Crystal record: La5Ni2Sn4 (Pbam)

The starting structure is that of Ce5Pt2In4 (Pbam), with Pt replaced by Ni, Ce replaced by La, and In replaced by Sn.

Method
VASP relaxed the atoms and the lattice in PBE, with PBE PAW potentials (Ni_pv, Sn_d, La), a 520 eV cutoff, Gaussian smearing of 0.1 eV and 3×2×6 k-points along the computed cell's own vectors. The spins are collinear and spin–orbit coupling is left out, so no moment has an orbital part. An atom's moment is the part within a sphere round it, so the atoms' moments needn't add up to the cell's.

Computing times, on virtual CPUs of a shared Intel Xeon server
Method | k-points | Work | Runs | Total CPU time
PBE (VASP) | 3×2×6 | 1 cell of 22 atoms, relaxed | 7 | 30 h
A total includes any relaxation, mostly from another method's geometry, and further runs for band edges, spin states, other properties or references, whose cells and meshes can differ.

The PBE formation energy is against the pure elements, each relaxed by the same method, and has no fitted corrections. In a test on known compounds, such values lay typically 0.05 eV per atom from measured enthalpies, and over 0.18 in one case of ten. It doesn't show whether the crystal is stable against other compounds.

Structure
The crystal is orthorhombic, Pbam (No. 55), with a = 7.882 Å, b = 17.748 Å, c = 4.216 Å. These and the sites are of the conventional cell, and the computed one has 22 atoms.

Element | Site | Position | Spin moment in PBE (μB)
Ni | 4g | 0.0075, 0.1934, 0 | 0.00
Sn | 4g | 0.4022, 0.1580, 0 | 0.00
Sn | 4g | 0.2943, 0.4317, 0 | 0.00
La | 4h | 0.1117, 0.0879, 1/2 | 0.00
La | 4h | 0.2217, 0.2839, 1/2 | 0.00
La | 2d | 0, 1/2, 1/2 | 0.00

Results
Net spin moment of the 22-atom cell: PBE gives 0.00 μB
Formation energy: PBE gives −0.658 eV/atom
Volume: PBE gives 26.81 Å³ per atom

In PBE the state given has no atom with a moment of 0.1 μB or more, and no gap or one of under 0.1 eV. Its spins started with sizes of 1.5 μB on Ni. The crystal was first relaxed from a start with parallel spins, and two other patterns of signs were then tried at that geometry. Both ended with much the same moments as the first. An order that wasn't tried may lie lower. The relaxation kept the symmetry of the atoms and their starting spins. Any distortions of under 0.02 Å were then averaged out.